Relaxed structures: Pb3Nb2TiO9

In Pb3Nb2TiO9, every Ti atom was replaced by Zr, Sn or Hf. Each began in the structure of Pb3Nb2TiO9, and the atoms and the lattice relaxed within its symmetry.

Pb3Nb2TiO9 (P-3m1), relaxed in r2SCAN+rVV10 (our DFT code):
{"group": "P-3m1", "cell": {"a": 5.661, "c": 6.961}, "sites": [["Nb", "2d", "1/3", "2/3", 0.8317], ["O", "3e", 0, 0.5, 0], ["O", "6i", 0.1659, 0.3317, 0.6641], ["Pb", "1a", 0, 0, 0], ["Pb", "2d", "1/3", "2/3", 0.3491], ["Ti", "1b", 0, 0, 0.5]]}

Pb3Nb2ZrO9 (P-3m1), relaxed in PBEsol (our DFT code):
{"group": "P-3m1", "cell": {"a": 5.765, "c": 7.041}, "sites": [["Nb", "2d", "1/3", "2/3", 0.8422], ["O", "3e", 0, 0.5, 0], ["O", "6i", 0.1704, 0.3408, 0.672], ["Pb", "1a", 0, 0, 0], ["Pb", "2d", "1/3", "2/3", 0.3485], ["Zr", "1b", 0, 0, 0.5]]}

Pb3Nb2ZrO9 (P-3m1), relaxed in GAM (VASP):
{"group": "P-3m1", "cell": {"a": 5.865, "c": 7.153}, "sites": [["Nb", "2d", "1/3", "2/3", 0.8429], ["O", "3e", 0, 0.5, 0], ["O", "6i", 0.1701, 0.3401, 0.6717], ["Pb", "1a", 0, 0, 0], ["Pb", "2d", "1/3", "2/3", 0.3476], ["Zr", "1b", 0, 0, 0.5]]}

Pb3Nb2ZrO9 (P-3m1), relaxed in r2SCAN+rVV10 (our DFT code):
{"group": "P-3m1", "cell": {"a": 5.783, "c": 7.04}, "sites": [["Nb", "2d", "1/3", "2/3", 0.8422], ["O", "3e", 0, 0.5, 0], ["O", "6i", 0.1702, 0.3405, 0.6719], ["Pb", "1a", 0, 0, 0], ["Pb", "2d", "1/3", "2/3", 0.3459], ["Zr", "1b", 0, 0, 0.5]]}

Pb3Nb2ZrO9 (P-3m1), relaxed in HSE06 (our DFT code):
{"group": "P-3m1", "cell": {"a": 5.783, "c": 7.021}, "sites": [["Nb", "2d", "1/3", "2/3", 0.843], ["O", "3e", 0, 0.5, 0], ["O", "6i", 0.1704, 0.3407, 0.6724], ["Pb", "1a", 0, 0, 0], ["Pb", "2d", "1/3", "2/3", 0.3467], ["Zr", "1b", 0, 0, 0.5]]}

Pb3Nb2SnO9 (P-3m1), unstable to distortion according to a learned potential, relaxed in r2SCAN (our DFT code):
{"group": "P-3m1", "cell": {"a": 5.779, "c": 7.016}, "sites": [["Nb", "2d", "1/3", "2/3", 0.8478], ["O", "3e", 0, 0.5, 0], ["O", "6i", 0.1694, 0.3389, 0.6654], ["Pb", "1a", 0, 0, 0], ["Pb", "2d", "1/3", "2/3", 0.3661], ["Sn", "1b", 0, 0, 0.5]]}

Pb3Nb2SnO9 (P-3m1), unstable to distortion according to a learned potential, relaxed in PBEsol (our DFT code):
{"group": "P-3m1", "cell": {"a": 5.77, "c": 6.957}, "sites": [["Nb", "2d", "1/3", "2/3", 0.8471], ["O", "3e", 0, 0.5, 0], ["O", "6i", 0.1696, 0.3392, 0.6678], ["Pb", "1a", 0, 0, 0], ["Pb", "2d", "1/3", "2/3", 0.3604], ["Sn", "1b", 0, 0, 0.5]]}

Pb3Nb2SnO9 (P-3m1), unstable to distortion according to a learned potential, relaxed in GAM (VASP):
{"group": "P-3m1", "cell": {"a": 5.87, "c": 7.109}, "sites": [["Nb", "2d", "1/3", "2/3", 0.8515], ["O", "3e", 0, 0.5, 0], ["O", "6i", 0.1695, 0.339, 0.667], ["Pb", "1a", 0, 0, 0], ["Pb", "2d", "1/3", "2/3", 0.37], ["Sn", "1b", 0, 0, 0.5]]}

Pb3Nb2SnO9 (P-3m1), unstable to distortion according to a learned potential, relaxed in r2SCAN+rVV10 (our DFT code):
{"group": "P-3m1", "cell": {"a": 5.766, "c": 6.982}, "sites": [["Nb", "2d", "1/3", "2/3", 0.8469], ["O", "3e", 0, 0.5, 0], ["O", "6i", 0.1691, 0.3383, 0.6661], ["Pb", "1a", 0, 0, 0], ["Pb", "2d", "1/3", "2/3", 0.3619], ["Sn", "1b", 0, 0, 0.5]]}

Pb3Nb2SnO9 (P-3m1), unstable to distortion according to a learned potential, relaxed in HSE06 (our DFT code):
{"group": "P-3m1", "cell": {"a": 5.752, "c": 7.023}, "sites": [["Nb", "2d", "1/3", "2/3", 0.8488], ["O", "3e", 0, 0.5, 0], ["O", "6i", 0.1703, 0.3406, 0.6646], ["Pb", "1a", 0, 0, 0], ["Pb", "2d", "1/3", "2/3", 0.371], ["Sn", "1b", 0, 0, 0.5]]}

Pb3Nb2HfO9 (P-3m1), relaxed in PBEsol (our DFT code):
{"group": "P-3m1", "cell": {"a": 5.758, "c": 7.024}, "sites": [["Hf", "1b", 0, 0, 0.5], ["Nb", "2d", "1/3", "2/3", 0.8421], ["O", "3e", 0, 0.5, 0], ["O", "6i", 0.1696, 0.3393, 0.6707], ["Pb", "1a", 0, 0, 0], ["Pb", "2d", "1/3", "2/3", 0.3485]]}

Pb3Nb2HfO9 (P-3m1), relaxed in GAM (VASP):
{"group": "P-3m1", "cell": {"a": 5.85, "c": 7.133}, "sites": [["Hf", "1b", 0, 0, 0.5], ["Nb", "2d", "1/3", "2/3", 0.8433], ["O", "3e", 0, 0.5, 0], ["O", "6i", 0.1688, 0.3376, 0.6694], ["Pb", "1a", 0, 0, 0], ["Pb", "2d", "1/3", "2/3", 0.3507]]}

Pb3Nb2HfO9 (P-3m1), relaxed in r2SCAN+rVV10 (our DFT code):
{"group": "P-3m1", "cell": {"a": 5.774, "c": 7.017}, "sites": [["Hf", "1b", 0, 0, 0.5], ["Nb", "2d", "1/3", "2/3", 0.8422], ["O", "3e", 0, 0.5, 0], ["O", "6i", 0.1693, 0.3386, 0.6704], ["Pb", "1a", 0, 0, 0], ["Pb", "2d", "1/3", "2/3", 0.3469]]}

Pb3Nb2HfO9 (P-3m1), relaxed in HSE06 (our DFT code):
{"group": "P-3m1", "cell": {"a": 5.848, "c": 6.857}, "sites": [["Hf", "1b", 0, 0, 0.5], ["Nb", "2d", "1/3", "2/3", 0.838], ["O", "3e", 0, 0.5, 0], ["O", "6i", 0.167, 0.334, 0.6775], ["Pb", "1a", 0, 0, 0], ["Pb", "2d", "1/3", "2/3", 0.3128]]}
